Relaxed structures: CuAlO2

Biaxial strain was applied to CuAlO2 in the (10-10) plane. Positive strain is tensile. The atoms and the rest of the lattice relaxed, so that the only stress is the imposed one.

CuAlO2 (P63/mmc), +0.5% biaxial strain in the (10-10) plane, relaxed in HSE06 (VASP):
{"group": "Cmcm", "cell": {"a": 2.87, "b": 4.935, "c": 11.364}, "sites": [["Al", "4a", 0, 0, 0], ["Cu", "4c", 0, 0.333, 0.75], ["O", "8f", 0, 0.3333, 0.585]]}

CuAlO2 (P63/mmc), +0.5% biaxial strain in the (10-10) plane, relaxed in PBEsol (GPAW):
{"group": "Cmcm", "cell": {"a": 2.872, "b": 4.935, "c": 11.399}, "sites": [["Al", "4a", 0, 0, 0], ["Cu", "4c", 0, 0.3332, 0.75], ["O", "8f", 0, 0.3334, 0.5855]]}

CuAlO2 (P63/mmc), +0.5% biaxial strain in the (10-10) plane, relaxed in r2SCAN (VASP):
{"group": "Cmcm", "cell": {"a": 2.857, "b": 4.911, "c": 11.372}, "sites": [["Al", "4a", 0, 0, 0], ["Cu", "4c", 0, 0.3332, 0.75], ["O", "8f", 0, 0.3333, 0.5851]]}

CuAlO2 (P63/mmc), +0.5% biaxial strain in the (10-10) plane, relaxed in AM05 (SIESTA):
{"group": "Cmcm", "cell": {"a": 2.864, "b": 4.923, "c": 11.382}, "sites": [["Al", "4a", 0, 0, 0], ["Cu", "4c", 0, 0.333, 0.75], ["O", "8f", 0, 0.3335, 0.5857]]}

CuAlO2 (P63/mmc), +1% biaxial strain in the (10-10) plane, relaxed in HSE06 (VASP):
{"group": "Cmcm", "cell": {"a": 2.884, "b": 4.922, "c": 11.421}, "sites": [["Al", "4a", 0, 0, 0], ["Cu", "4c", 0, 0.3327, 0.75], ["O", "8f", 0, 0.3332, 0.5849]]}

CuAlO2 (P63/mmc), +1% biaxial strain in the (10-10) plane, relaxed in PBEsol (GPAW):
{"group": "Cmcm", "cell": {"a": 2.886, "b": 4.921, "c": 11.455}, "sites": [["Al", "4a", 0, 0, 0], ["Cu", "4c", 0, 0.333, 0.75], ["O", "8f", 0, 0.3335, 0.5855]]}

CuAlO2 (P63/mmc), +1% biaxial strain in the (10-10) plane, relaxed in r2SCAN (VASP):
{"group": "Cmcm", "cell": {"a": 2.871, "b": 4.899, "c": 11.429}, "sites": [["Al", "4a", 0, 0, 0], ["Cu", "4c", 0, 0.333, 0.75], ["O", "8f", 0, 0.3333, 0.585]]}

CuAlO2 (P63/mmc), +1% biaxial strain in the (10-10) plane, relaxed in AM05 (SIESTA):
{"group": "Cmcm", "cell": {"a": 2.878, "b": 4.912, "c": 11.438}, "sites": [["Al", "4a", 0, 0, 0], ["Cu", "4c", 0, 0.3328, 0.75], ["O", "8f", 0, 0.3337, 0.5856]]}

CuAlO2 (P63/mmc), +1.5% biaxial strain in the (10-10) plane, relaxed in HSE06 (VASP):
{"group": "Cmcm", "cell": {"a": 2.899, "b": 4.908, "c": 11.477}, "sites": [["Al", "4a", 0, 0, 0], ["Cu", "4c", 0, 0.3324, 0.75], ["O", "8f", 0, 0.3331, 0.5849]]}

CuAlO2 (P63/mmc), +1.5% biaxial strain in the (10-10) plane, relaxed in PBEsol (GPAW):
{"group": "Cmcm", "cell": {"a": 2.9, "b": 4.907, "c": 11.512}, "sites": [["Al", "4a", 0, 0, 0], ["Cu", "4c", 0, 0.3328, 0.75], ["O", "8f", 0, 0.3336, 0.5855]]}

CuAlO2 (P63/mmc), +1.5% biaxial strain in the (10-10) plane, relaxed in r2SCAN (VASP):
{"group": "Cmcm", "cell": {"a": 2.885, "b": 4.886, "c": 11.485}, "sites": [["Al", "4a", 0, 0, 0], ["Cu", "4c", 0, 0.3328, 0.75], ["O", "8f", 0, 0.3333, 0.585]]}

CuAlO2 (P63/mmc), +1.5% biaxial strain in the (10-10) plane, relaxed in AM05 (SIESTA):
{"group": "Cmcm", "cell": {"a": 2.892, "b": 4.9, "c": 11.495}, "sites": [["Al", "4a", 0, 0, 0], ["Cu", "4c", 0, 0.3326, 0.75], ["O", "8f", 0, 0.3338, 0.5856]]}

CuAlO2 (P63/mmc), +1.5% biaxial strain in the (10-10) plane, other dimensions held, relaxed in HSE06 (VASP):
{"group": "Cmcm", "cell": {"a": 2.899, "b": 4.946, "c": 11.477}, "sites": [["Al", "4a", 0, 0, 0], ["Cu", "4c", 0, 0.3326, 0.75], ["O", "8f", 0, 0.3331, 0.5848]]}

CuAlO2 (P63/mmc), +1.5% biaxial strain in the (10-10) plane, other dimensions held, relaxed in PBEsol (GPAW):
{"group": "Cmcm", "cell": {"a": 2.9, "b": 4.949, "c": 11.512}, "sites": [["Al", "4a", 0, 0, 0], ["Cu", "4c", 0, 0.3329, 0.75], ["O", "8f", 0, 0.3334, 0.5853]]}

CuAlO2 (P63/mmc), +1.5% biaxial strain in the (10-10) plane, other dimensions held, relaxed in r2SCAN (VASP):
{"group": "Cmcm", "cell": {"a": 2.885, "b": 4.924, "c": 11.485}, "sites": [["Al", "4a", 0, 0, 0], ["Cu", "4c", 0, 0.3328, 0.75], ["O", "8f", 0, 0.3332, 0.5849]]}

CuAlO2 (P63/mmc), +1.5% biaxial strain in the (10-10) plane, other dimensions held, relaxed in AM05 (SIESTA):
{"group": "Cmcm", "cell": {"a": 2.892, "b": 4.936, "c": 11.495}, "sites": [["Al", "4a", 0, 0, 0], ["Cu", "4c", 0, 0.3327, 0.75], ["O", "8f", 0, 0.3336, 0.5855]]}
